Relaxed structures: PtPd5Ag4

One point defect at a time was put into PtPd5Ag4: Pt-on-Ag antisite (site 2 of 2); Pt vacancy; O interstitial. The perfect cell has 40 atoms. Its lattice was held, and the atoms relaxed.

PtPd5Ag4 (P4/mmm), relaxed in PBEsol:
{"group": "P4/mmm", "cell": {"a": 2.777, "c": 19.91}, "sites": [["Ag", "2h", 0.5, 0.5, 0.1006], ["Ag", "2h", 0.5, 0.5, 0.3017], ["Pd", "1a", 0, 0, 0], ["Pd", "2g", 0, 0, 0.2012], ["Pd", "2g", 0, 0, 0.4032], ["Pt", "1d", 0.5, 0.5, 0.5]]}

A neutral Pt-on-Ag antisite (site 2 of 2) in PtPd5Ag4 (P4/mmm), 40-atom cell, relaxed in r2SCAN:
{"group": "I4mm", "cell": {"a": 5.606, "c": 40.222}, "sites": [["Ag", "2a", 0, 0, 0.0988], ["Ag", "2a", 0, 0, 0.1999], ["Ag", "2a", 0, 0, 0.3003], ["Ag", "2a", 0, 0, 0.5988], ["Ag", "2a", 0, 0, 0.6997], ["Ag", "2a", 0, 0, 0.8013], ["Ag", "2a", 0, 0, 0.9011], ["Ag", "4b", 0, 0.5, 0.0988], ["Ag", "4b", 0, 0.5, 0.1998], ["Ag", "4b", 0, 0.5, 0.3009], ["Ag", "4b", 0, 0.5, 0.401], ["Pd", "8c", 0.248, 0.248, 0.3515], ["Pd", "8c", 0.2485, 0.2485, 0.451], ["Pd", "8c", 0.2495, 0.2495, 0.7503], ["Pd", "8c", 0.2496, 0.2496, 0.0479], ["Pd", "8c", 0.2499, 0.2499, 0.1493], ["Pt", "2a", 0, 0, 0.4012], ["Pt", "2a", 0, 0, 0.4999], ["Pt", "2a", 0, 0, 0.9987], ["Pt", "4b", 0, 0.5, 0.4996]]}

A neutral Pt-on-Ag antisite (site 2 of 2) in PtPd5Ag4 (P4/mmm), 40-atom cell, relaxed in PBEsol:
{"group": "I4mm", "cell": {"a": 5.554, "c": 39.82}, "sites": [["Ag", "2a", 0, 0, 0.099], ["Ag", "2a", 0, 0, 0.1999], ["Ag", "2a", 0, 0, 0.3003], ["Ag", "2a", 0, 0, 0.599], ["Ag", "2a", 0, 0, 0.6997], ["Ag", "2a", 0, 0, 0.8011], ["Ag", "2a", 0, 0, 0.9009], ["Ag", "4b", 0, 0.5, 0.099], ["Ag", "4b", 0, 0.5, 0.1998], ["Ag", "4b", 0, 0.5, 0.3008], ["Ag", "4b", 0, 0.5, 0.4009], ["Pd", "8c", 0.2481, 0.2481, 0.3514], ["Pd", "8c", 0.2486, 0.2486, 0.4509], ["Pd", "8c", 0.2495, 0.2495, 0.7503], ["Pd", "8c", 0.2497, 0.2497, 0.048], ["Pd", "8c", 0.2499, 0.2499, 0.1493], ["Pt", "2a", 0, 0, 0.401], ["Pt", "2a", 0, 0, 0.4999], ["Pt", "2a", 0, 0, 0.9988], ["Pt", "4b", 0, 0.5, 0.4997]]}

A neutral Pt vacancy in PtPd5Ag4 (P4/mmm), 40-atom cell, relaxed in r2SCAN:
{"group": "I4/mmm", "cell": {"a": 5.606, "c": 40.222}, "sites": [["Ag", "4e", 0, 0, 0.0969], ["Ag", "4e", 0, 0, 0.199], ["Ag", "4e", 0, 0, 0.301], ["Ag", "4e", 0, 0, 0.4024], ["Ag", "8g", 0, 0.5, 0.0973], ["Ag", "8g", 0, 0.5, 0.1991], ["Pd", "8f", 0.25, 0.25, 0.25], ["Pd", "16m", 0.2456, 0.2456, 0.4541], ["Pd", "16m", 0.2497, 0.2497, 0.1481], ["Pt", "2a", 0, 0, 0], ["Pt", "4c", 0, 0.5, 0]]}

A neutral Pt vacancy in PtPd5Ag4 (P4/mmm), 40-atom cell, relaxed in PBEsol:
{"group": "I4/mmm", "cell": {"a": 5.554, "c": 39.82}, "sites": [["Ag", "4e", 0, 0, 0.0971], ["Ag", "4e", 0, 0, 0.1991], ["Ag", "4e", 0, 0, 0.3009], ["Ag", "4e", 0, 0, 0.4022], ["Ag", "8g", 0, 0.5, 0.0975], ["Ag", "8g", 0, 0.5, 0.1992], ["Pd", "8f", 0.25, 0.25, 0.25], ["Pd", "16m", 0.2458, 0.2458, 0.4539], ["Pd", "16m", 0.2497, 0.2497, 0.1483], ["Pt", "2a", 0, 0, 0], ["Pt", "4c", 0, 0.5, 0]]}

A neutral O interstitial in PtPd5Ag4 (P4/mmm), 40-atom cell, relaxed in r2SCAN:
{"group": "I4mm", "cell": {"a": 5.606, "c": 40.222}, "sites": [["Ag", "2a", 0, 0, 0.101], ["Ag", "2a", 0, 0, 0.1995], ["Ag", "2a", 0, 0, 0.299], ["Ag", "2a", 0, 0, 0.3954], ["Ag", "2a", 0, 0, 0.6004], ["Ag", "2a", 0, 0, 0.6998], ["Ag", "2a", 0, 0, 0.7985], ["Ag", "2a", 0, 0, 0.8979], ["Ag", "4b", 0, 0.5, 0.1007], ["Ag", "4b", 0, 0.5, 0.1997], ["Ag", "4b", 0, 0.5, 0.2987], ["Ag", "4b", 0, 0.5, 0.399], ["O", "2a", 0, 0, 0.4549], ["Pd", "8c", 0.2361, 0.2361, 0.9506], ["Pd", "8c", 0.248, 0.248, 0.0509], ["Pd", "8c", 0.2484, 0.2484, 0.8483], ["Pd", "8c", 0.2495, 0.2495, 0.6502], ["Pd", "8c", 0.2497, 0.2497, 0.2492], ["Pt", "2a", 0, 0, 0.0022], ["Pt", "2a", 0, 0, 0.5053], ["Pt", "4b", 0, 0.5, 0.002]]}

A neutral O interstitial in PtPd5Ag4 (P4/mmm), 40-atom cell, relaxed in PBEsol:
{"group": "I4mm", "cell": {"a": 5.554, "c": 39.82}, "sites": [["Ag", "2a", 0, 0, 0.1011], ["Ag", "2a", 0, 0, 0.1996], ["Ag", "2a", 0, 0, 0.2989], ["Ag", "2a", 0, 0, 0.3955], ["Ag", "2a", 0, 0, 0.6005], ["Ag", "2a", 0, 0, 0.6998], ["Ag", "2a", 0, 0, 0.7985], ["Ag", "2a", 0, 0, 0.8978], ["Ag", "4b", 0, 0.5, 0.1008], ["Ag", "4b", 0, 0.5, 0.1997], ["Ag", "4b", 0, 0.5, 0.2987], ["Ag", "4b", 0, 0.5, 0.399], ["O", "2a", 0, 0, 0.4547], ["Pd", "8c", 0.2363, 0.2363, 0.9505], ["Pd", "8c", 0.2478, 0.2478, 0.051], ["Pd", "8c", 0.2484, 0.2484, 0.8482], ["Pd", "8c", 0.2495, 0.2495, 0.6502], ["Pd", "8c", 0.2497, 0.2497, 0.2492], ["Pt", "2a", 0, 0, 0.0022], ["Pt", "2a", 0, 0, 0.5055], ["Pt", "4b", 0, 0.5, 0.0018]]}
